Computed properties of Nb2CrIr (P4/mmm)

Nb2CrIr was derived from Ti2CrRh (P4/mmm) by replacing Ti by Nb, then replacing Rh by Ir.

How was it computed?
We optimised the atoms and lattice with plane-wave r2SCAN in VASP, keeping the symmetry. We then ran RPA@r2SCAN (VASP) on the result. For comparison we relaxed it with PBEsol (VASP) and the machine-learned potential MACE-MPA-0.

Computing times, on virtual CPUs of a shared Intel Xeon server
Method | k-points | One run
r2SCAN (VASP) | 12×12×6 | not given
r2SCAN (GPAW) | 12×12×6 | 80 s on 8 CPUs
PBEsol (VASP) | 12×12×6 | not given
r2SCAN-L (VASP) | 12×12×6 | not given
LAK (VASP) | 12×12×6 | not given
RPA@r2SCAN (VASP) | n/a | not given
MACE-MPA-0 | n/a | under 1 s on 1 CPU
One run is the wall time to compute the 4-atom cell from scratch, at fixed geometry with those k-points, plus any analysis of its bands, orbitals and charges, which differs between methods. The RPA's time for a cell covers about twenty starts of its program, on the primitive cell and several k-meshes, which count as one run.

The properties listed below are for a state with no moment on Cr. The RPA's numerical error is about 5 meV per atom in a crystal with a clear gap and 15 in one without, or at times three times that, so it doesn't resolve smaller differences. Its formation energies count from magnetic elements whose own energies can be 0.1 to 0.2 eV per atom off. The density of states is a broadened average over interpolated bands, and can be 20% or more from the value at the Fermi level itself.

Where are the atoms?
The crystal is tetragonal, P4/mmm (No. 123), with a = 3.120 Å, c = 6.317 Å. Its sites are Nb 2g (0, 0, 0.233); Cr 1c (1/2, 1/2, 0); Ir 1d (1/2, 1/2, 1/2).

What is known of its stability?
At 0 K, MACE-MPA-0 finds no imaginary vibration in a supercell of 16 atoms.

What does the calculation predict?
Property | r2SCAN | PBEsol | RPA@r2SCAN | MACE-MPA-0
Formation energy (eV/atom) | −0.213 | −0.216 | −0.241 | −0.214
Volume per atom (Å³) | 15.38 | 15.06 | n/a | 15.61
Bulk modulus (GPa) | n/a | n/a | n/a | 234
Density of states within 0.4 eV of E_F (states/eV per atom) | 0.69 | 0.74 | n/a | n/a

It has no band gap in r2SCAN, and the states at the Fermi level are mainly Nb d and Ir d.